Al5PAs2Sb2 (I-4m2)

This crystal was derived from Ga5PAs2Sb2 (I-4m2; itself made from GaSb by substitution) by replacing Ga by Al.

The geometry is from r2SCAN (VASP, 520 eV cutoff) under symmetry constraints. Single-point runs followed with the hybrid HSE06 (VASP). Values from PBEsol (VASP) follow a separate relaxation.

Computing times, on virtual CPUs of a shared Intel Xeon server
Method | k-points | One run
r2SCAN (VASP) | 6×6×6 | 3.3 min on 1 CPU
PBEsol (VASP) | 6×6×6 | 2.4 min on 1 CPU
M11-L (VASP) | 6×6×6 | 13 min on 2 CPUs
rSCAN (VASP) | 6×6×6 | 3.4 min on 2 CPUs
HSEsol (VASP) | 4×4×4 | 6.5 min on 8 CPUs
HSE06 (VASP) | 4×4×4 | 5.5 min on 12 CPUs
One run is the wall time to compute the 10-atom cell from scratch, at fixed geometry with those k-points, plus any analysis of its bands, orbitals and charges, which differs between methods. Semilocal runs correct the energies, forces and stresses of HSEsol (VASP) and HSE06 (VASP) for a coarse k-mesh, and a single run's time leaves them out.

Spin-orbit coupling is left out of the properties listed below, though the crystal holds Sb. The formation energy's elemental references include orthorhombic P. The hardness isn't simulated, but is estimated as 0.151 times the shear modulus, by Teter's empirical rule. In tests on known covalent crystals, that was typically within 20% of the measured hardness, and at times 50% off. It leaves out the hardening of real samples by alloying, dopants and other defects. The HSE06 k-mesh is coarse, which can put its gap about 0.05 eV off.

The crystal is tetragonal (I-4m2). Its primitive cell in POSCAR format:
Al5PAs2Sb2
1.0
0 -4.1271 0
-4.1271 0 0
2.0636 -2.0636 -14.591
P Al As Sb
1 5 2 2
Direct
0.25 0.25 0.5
0.7942 0.2058 0.4117
0.2058 0.7942 0.5883
0.5948 0.4052 0.8103
0 0 0
0.4052 0.5948 0.1897
0.0473 0.4527 0.9054
0.4527 0.0473 0.0946
0.6503 0.8497 0.6994
0.8497 0.6503 0.3006

At 0 K, PBEsol finds no imaginary vibration at the zone centre.

Property | r2SCAN | HSE06 | PBEsol
Band gap (eV) | 1.22 | 1.52 | 0.78
Formation energy (eV/atom) | −0.452 | n/a | −0.287
Volume per atom (Å³) | 24.85 | n/a | 24.79
Bulk modulus (GPa) | 69 | n/a | 66
Vickers hardness estimate (GPa) | 6.1 | n/a | 5.3

In r2SCAN the gap is direct; the valence edge is mainly Sb p and As p; the conduction edge is mainly Al s, P s and Al p.